Relaxed structures: Hf3ZrTiN5

Shear strain was applied to Hf3ZrTiN5 between [010] and [100]. The strain is the decrease of the right angle between them, in hundredths of a radian. Indices refer to the conventional cell of the ordered crystal (Imm2). Only the atoms relaxed in the strained cells.

Hf3ZrTiN5 (Imm2), +2.25% shear strain between [010] and [100], relaxed in PBE (VASP):
{"group": "C2", "cell": {"a": 5.454, "b": 15.928, "c": 3.18, "beta": 124.36}, "sites": [["Hf", "2a", 0, 0.0022, 0], ["Hf", "2a", 0, 0.1971, 0], ["Hf", "2a", 0, 0.7988, 0], ["N", "2b", 0, 0.0997, 0.5], ["N", "2b", 0, 0.2967, 0.5], ["N", "2b", 0, 0.5055, 0.5], ["N", "2b", 0, 0.6982, 0.5], ["N", "2b", 0, 0.9004, 0.5], ["Ti", "2a", 0, 0.5997, 0], ["Zr", "2a", 0, 0.4017, 0]]}

Hf3ZrTiN5 (Imm2), +4.5% shear strain between [010] and [100], relaxed in PBE (VASP):
{"group": "C2", "cell": {"a": 5.395, "b": 15.928, "c": 3.18, "beta": 123.5}, "sites": [["Hf", "2b", 0, 0.0023, 0.5], ["Hf", "2b", 0, 0.1971, 0.5], ["Hf", "2b", 0, 0.7988, 0.5], ["N", "2a", 0, 0.0997, 0], ["N", "2a", 0, 0.2967, 0], ["N", "2a", 0, 0.5054, 0], ["N", "2a", 0, 0.6982, 0], ["N", "2a", 0, 0.9004, 0], ["Ti", "2b", 0, 0.5997, 0.5], ["Zr", "2b", 0, 0.4017, 0.5]]}

Hf3ZrTiN5 (Imm2), +6.75% shear strain between [010] and [100], relaxed in PBE (VASP):
{"group": "C2", "cell": {"a": 5.337, "b": 15.928, "c": 3.181, "beta": 122.62}, "sites": [["Hf", "2b", 0, 0.0023, 0.5], ["Hf", "2b", 0, 0.1971, 0.5], ["Hf", "2b", 0, 0.7988, 0.5], ["N", "2a", 0, 0.0997, 0], ["N", "2a", 0, 0.2967, 0], ["N", "2a", 0, 0.5054, 0], ["N", "2a", 0, 0.6982, 0], ["N", "2a", 0, 0.9004, 0], ["Ti", "2b", 0, 0.5997, 0.5], ["Zr", "2b", 0, 0.4017, 0.5]]}
